Crystal record: Pt6InAs (P4/mmm)

This crystal was built from Pt6InSb (P4/mmm; itself made from Pt3Pb by substitution) by replacing Sb by As.

VASP relaxed the cell in PBE, with PBE PAW potentials (As, In_d, Pt), a 450 eV cutoff, Gaussian smearing of 0.1 eV. A copy was also relaxed with the machine-learned potential PET-MAD-S 1.6.

Computing times, on virtual CPUs of a shared server
Method | k-points | One run
PBE (VASP) | 10×10×5 | 3 min on 1 CPU
TPSS (VASP) | 10×10×5 | 2.5 min on 4 CPUs
PET-MAD-S 1.6 | n/a | under 1 s on 1 CPU
One run is the wall time to compute the 8-atom cell from scratch, at fixed geometry with those k-points, plus any analysis of its bands, orbitals and charges, which differs between methods.

A machine-learned potential finds that this structure, once disturbed, distorts and gains at least 22 meV per atom. The density of states is a broadened average over interpolated bands, and can be 20% or more from the value at the Fermi level itself.

data_Pt6InAs
_symmetry_space_group_name_H-M 'P4/mmm'
_symmetry_Int_Tables_number 123
_cell_length_a 4.042
_cell_length_b 4.042
_cell_length_c 7.976
_cell_angle_alpha 90
_cell_angle_beta 90
_cell_angle_gamma 90
loop_
_atom_site_label
_atom_site_fract_x
_atom_site_fract_y
_atom_site_fract_z
In1 0 0 0.5
As1 0 0 0
Pt1 0 0.5 0.2446
Pt2 0.5 0.5 0
Pt3 0.5 0.5 0.5

At 0 K, PET-MAD-S 1.6 finds it unstable, with imaginary vibration at the zone centre (down to 124i cm⁻¹).

Method | Formation energy (eV/atom) | Volume per atom (Å³) | Bulk modulus (GPa) | Density of states at E_F (states/eV per atom)
PBE | −0.180 | 16.29 | n/a | 0.69
PET-MAD-S 1.6 | −0.229 | 15.80 | 187 | n/a

It has no band gap in PBE, and the states at the Fermi level are mainly Pt d.